Magnetic moments of Cs2RbMn2F9 (P63/mmc)

The starting structure is that of Cs3Fe2F9 (P-62c), with Fe replaced by Mn, and the Cs on one of its sites replaced by Rb.

VASP relaxed the atoms and the lattice in PBE+U, with PBE PAW potentials (F, Mn_pv, Rb_sv, Cs_sv), a 520 eV cutoff, Gaussian smearing of 0.05 eV, U = 3.9 eV on Mn d and 4×4×2 k-points along the computed cell's own vectors. r2SCAN was run once at that geometry, with no U, from the same starting spins. The spins are collinear and spin–orbit coupling is left out, so no moment has an orbital part. An atom's moment is the part within a sphere round it, so the atoms' moments needn't add up to the cell's. In a test, such moments on V to Ni lay typically 0.2 to 0.4 μB from measured ordered moments. In a test, a search of spin orders like the one below ended with antiparallel spins for three in four known antiferromagnets, and with parallel ones for seven in eight ferromagnets.

Computing times, on virtual CPUs of a shared Intel Xeon server
Method | k-points | Work | Runs | Total CPU time
PBE+U (VASP) | 4×4×2 | 1 cell of 28 atoms, relaxed | 5 | 4.3 h
r2SCAN (VASP) | 4×4×2 | 1 cell of 28 atoms, fixed geometry | 1 | 2.7 h
A total includes any relaxation, mostly from another method's geometry, and further runs for band edges, spin states, other properties or references, whose cells and meshes can differ.

A machine-learned potential finds that the relaxed structure, once disturbed, distorts and gains about 29 meV per atom or more. The PBE+U formation energy is against the pure elements, each relaxed by the same method but with no U on Mn. It includes the fitted corrections of Wang et al. (2021) that the Materials Project uses: −0.462 eV for each F and −1.668 eV for each Mn. In a test on known compounds, such values lay typically 0.05 eV per atom from measured enthalpies, and over 0.18 in one case of ten. It doesn't show whether the crystal is stable against other compounds.

Property | Method and value
Net spin moment of the 28-atom cell | PBE+U gives 16.00 μB, r2SCAN gives 16.00 μB
Formation energy | PBE+U gives −2.888 eV/atom
Volume | PBE+U gives 19.15 Å³ per atom

In PBE+U the state given has parallel spins, and a gap at the computed k-points. Its spins started with sizes of 5 μB on Mn. The crystal was first relaxed from a start with parallel spins, and two other patterns of signs were then tried at that geometry. The first state is the one given. The nearest other had antiparallel spins that cancel, and lay within 1 meV per atom of Mn of it, above or below. So small a difference leaves the true order open. The relaxation kept the symmetry of the atoms and their starting spins. Any distortions of under 0.02 Å were then averaged out. The crystal started in the space group P-62c and ended in P63/mmc.

The crystal is hexagonal (P63/mmc). Its 28-atom cell in extended XYZ format, in Å:
28
Lattice="6.3031 0 0 -3.1515 5.4586 0 0 0 15.5883" pbc="T T T"
F 1.891 4.731 11.691
F -1.891 4.731 11.691
F 0 1.455 11.691
F 3.152 4.004 3.897
F 5.043 0.728 3.897
F 1.26 0.728 3.897
F 1.693 4.617 6.27
F -1.693 4.617 6.27
F 0 1.684 6.27
F 1.693 4.617 1.524
F -1.693 4.617 1.524
F 0 1.684 1.524
F 3.152 3.775 14.064
F 4.845 0.842 14.064
F 1.458 0.842 14.064
F 3.152 3.775 9.318
F 4.845 0.842 9.318
F 1.458 0.842 9.318
Mn 0 0 13.163
Mn 0 0 10.219
Mn 0 0 5.369
Mn 0 0 2.425
Rb 3.152 1.82 11.691
Rb 0 3.639 3.897
Cs 3.152 1.82 6.817
Cs 3.152 1.82 0.977
Cs 0 3.639 14.611
Cs 0 3.639 8.771

Spin moments in μB, in the same order of atoms:
PBE+U: −0.03 −0.03 −0.03 −0.03 −0.03 −0.03 0.00 0.00 0.00 0.00 0.00 0.00 0.00 0.00 0.00 0.00 0.00 0.00 3.96 3.96 3.96 3.96 0.00 0.00 0.00 0.00 0.00 0.00
r2SCAN: 0.00 0.00 0.00 0.00 0.00 0.00 0.04 0.04 0.04 0.04 0.04 0.04 0.04 0.04 0.04 0.04 0.04 0.04 3.77 3.77 3.77 3.77 0.00 0.00 0.00 0.00 0.00 0.00